Relaxed structures: AlAs

In AlAs, one Al atom in 16 was replaced by Mg, Si or Zn. All runs used one cell of 32 atoms, in which the atoms and the lattice relaxed.

Mg substituting for Al in AlAs (F-43m), 1 in 16, relaxed in r2SCAN (VASP):
{"group": "I-43m", "cell": {"a": 11.39}, "sites": [["Al", "6b", 0, 0, 0.5], ["Al", "24g", 0.0017, 0.2508, 0.7492], ["As", "8c", 0.1301, 0.1301, 0.8699], ["As", "24g", 0.1239, 0.1239, 0.3743], ["Mg", "2a", 0, 0, 0]]}

Mg substituting for Al in AlAs (F-43m), 1 in 16, relaxed in PBE (Quantum ESPRESSO):
{"group": "I-43m", "cell": {"a": 11.503}, "sites": [["Al", "6b", 0, 0, 0.5], ["Al", "24g", 0.002, 0.2509, 0.7491], ["As", "8c", 0.1299, 0.1299, 0.8701], ["As", "24g", 0.1238, 0.1238, 0.3741], ["Mg", "2a", 0, 0, 0]]}

Si substituting for Al in AlAs (F-43m), 1 in 16, spin-polarized, relaxed in r2SCAN (VASP):
{"group": "I-43m", "cell": {"a": 11.332}, "sites": [["Al", "6b", 0, 0, 0.5], ["Al", "24g", 0.0021, 0.2497, 0.2497], ["As", "8c", 0.1229, 0.1229, 0.8771], ["As", "24g", 0.1243, 0.3742, 0.6258], ["Si", "2a", 0, 0, 0]]}

Si substituting for Al in AlAs (F-43m), 1 in 16, spin-polarized, relaxed in PBE (Quantum ESPRESSO):
{"group": "I-43m", "cell": {"a": 11.462}, "sites": [["Al", "6b", 0, 0, 0.5], ["Al", "24g", 0.0017, 0.2498, 0.2498], ["As", "8c", 0.1237, 0.1237, 0.8763], ["As", "24g", 0.1244, 0.3744, 0.6256], ["Si", "2a", 0, 0, 0]]}

Zn substituting for Al in AlAs (F-43m), 1 in 16, relaxed in r2SCAN (VASP):
{"group": "I-43m", "cell": {"a": 11.349}, "sites": [["Al", "6b", 0, 0, 0.5], ["Al", "24g", 0.0014, 0.2494, 0.7506], ["As", "8c", 0.1248, 0.1248, 0.8752], ["As", "24g", 0.1247, 0.1247, 0.3745], ["Zn", "2a", 0, 0, 0]]}

Zn substituting for Al in AlAs (F-43m), 1 in 16, relaxed in PBE (Quantum ESPRESSO):
{"group": "I-43m", "cell": {"a": 11.464}, "sites": [["Al", "6b", 0, 0, 0.5], ["Al", "24g", 0.0016, 0.2495, 0.7505], ["As", "8c", 0.1248, 0.1248, 0.8752], ["As", "24g", 0.1246, 0.1246, 0.3744], ["Zn", "2a", 0, 0, 0]]}
